Relaxed structures: Hf3Zr2C2N3

In Hf3Zr2C2N3, one C atom in 6 (next to 3 Hf and 3 Zr) was replaced by B or Cl. All runs used one cell of 30 atoms, in which the atoms and the lattice relaxed.

B substituting for C (next to 3 Hf and 3 Zr) in Hf3Zr2C2N3 (Cm), 1 in 6, relaxed in r2SCAN:
30
Lattice="-4.8926 2.8256 0.0003 4.8919 2.8243 -0.0006 -1.6294 -0.9407 -13.3095" pbc="T T T"
Zr -3.26 1.884 -13.292
Zr 0.001 1.885 -13.292
Zr 3.262 1.883 -13.294
N 0.002 0.001 -11.97
N -1.629 2.824 -11.969
N 1.63 2.827 -11.97
Hf -1.631 0.943 -10.626
Hf 1.631 0.942 -10.626
Hf 0 3.766 -10.626
C -3.263 1.885 -9.319
C 0 1.882 -9.319
C 3.264 1.884 -9.32
Hf 0.002 0.001 -8.026
Hf -1.63 2.826 -8.028
Hf 1.631 2.826 -8.028
N -1.633 0.944 -6.696
N 1.633 0.943 -6.697
N 0 3.764 -6.697
Hf -3.248 1.875 -5.32
Hf 0 1.9 -5.32
Hf 3.247 1.874 -5.321
B 0 0 -4.018
C -1.631 2.826 -4.037
C 1.631 2.825 -4.038
Zr -1.645 0.951 -2.666
Zr 1.646 0.95 -2.666
Zr 0 3.75 -2.666
N -3.262 1.884 -1.255
N -0.001 1.883 -1.255
N 3.262 1.883 -1.255

B substituting for C (next to 3 Hf and 3 Zr) in Hf3Zr2C2N3 (Cm), 1 in 6, relaxed in PBEsol:
30
Lattice="-4.8612 2.8079 0.0004 4.8601 2.806 -0.0009 -1.6182 -0.9343 -13.2077" pbc="T T T"
Zr -3.238 1.873 -13.189
Zr 0.002 1.873 -13.19
Zr 3.242 1.872 -13.193
N 0.003 0.001 -11.879
N -1.619 2.807 -11.878
N 1.621 2.808 -11.879
Hf -1.62 0.937 -10.552
Hf 1.621 0.936 -10.552
Hf 0 3.743 -10.552
C -3.241 1.873 -9.249
C 0.001 1.87 -9.249
C 3.243 1.872 -9.249
Hf 0.002 0.001 -7.959
Hf -1.619 2.808 -7.962
Hf 1.621 2.808 -7.963
N -1.621 0.938 -6.639
N 1.622 0.936 -6.64
N 0.001 3.741 -6.64
Hf -3.222 1.861 -5.287
Hf -0.001 1.893 -5.288
Hf 3.221 1.86 -5.288
B 0 0 -3.983
C -1.62 2.808 -4
C 1.62 2.807 -4
Zr -1.639 0.948 -2.635
Zr 1.64 0.947 -2.636
Zr 0 3.721 -2.635
N -3.242 1.872 -1.257
N -0.001 1.87 -1.257
N 3.242 1.872 -1.257

Cl substituting for C (next to 3 Hf and 3 Zr) in Hf3Zr2C2N3 (Cm), 1 in 6, relaxed in r2SCAN:
30
Lattice="-4.9338 2.8489 0.0011 4.9335 2.8484 -0.0022 -1.64 -0.9468 -13.3558" pbc="T T T"
Zr -3.286 1.903 -13.277
Zr 0.005 1.9 -13.278
N -0.005 -0.003 -11.988
N 1.656 2.846 -11.994
N -1.641 2.86 -11.993
Hf -1.632 0.943 -10.663
Hf 1.642 0.948 -10.665
Hf 0 3.813 -10.664
C -3.283 1.9 -9.366
C 0.003 1.905 -9.367
C 3.289 1.899 -9.363
Hf 1.649 2.85 -8.126
Hf -1.642 2.852 -8.125
Hf 0 0 -8.024
N -1.598 0.927 -6.707
N 1.602 0.925 -6.707
N 0.004 3.85 -6.708
Hf -3.075 1.777 -5.464
Hf 3.077 1.777 -5.466
Hf 0.001 2.146 -5.465
C -1.643 2.85 -4.061
C 1.646 2.849 -4.062
Cl 0.001 0.001 -4.05
Zr -1.835 1.062 -2.547
Zr 1.836 1.06 -2.549
Zr 0.001 3.577 -2.548
N -0.001 1.848 -1.263
N -3.334 1.924 -1.262
N 3.336 1.926 -1.266
Zr 0.003 0.002 -0.023

Cl substituting for C (next to 3 Hf and 3 Zr) in Hf3Zr2C2N3 (Cm), 1 in 6, relaxed in PBEsol:
30
Lattice="-4.898 2.8283 0.0013 4.8977 2.8277 -0.0025 -1.6274 -0.9396 -13.2599" pbc="T T T"
Zr -3.261 1.889 -13.187
Zr 0.005 1.887 -13.189
N -0.003 -0.002 -11.904
N -1.628 2.839 -11.908
N 1.644 2.826 -11.909
Hf -1.621 0.938 -10.594
Hf 1.632 0.942 -10.595
Hf 0.001 3.783 -10.595
C -3.258 1.886 -9.3
C 0.004 1.891 -9.302
C 3.265 1.885 -9.299
Hf -1.629 2.831 -8.056
Hf 1.637 2.829 -8.057
Hf 0.001 0 -7.966
N -1.588 0.922 -6.661
N 1.593 0.92 -6.661
N 0.004 3.82 -6.662
Hf -3.066 1.772 -5.422
Hf 3.069 1.772 -5.424
Hf 0.001 2.115 -5.424
Cl 0.002 0.001 -4.017
C -1.631 2.829 -4.02
C 1.634 2.828 -4.021
Zr -1.806 1.045 -2.528
Zr 1.808 1.044 -2.53
Zr 0.002 3.569 -2.529
N -0.001 1.84 -1.258
N -3.305 1.908 -1.257
N 3.306 1.909 -1.262
Zr 0.003 0.002 -0.015
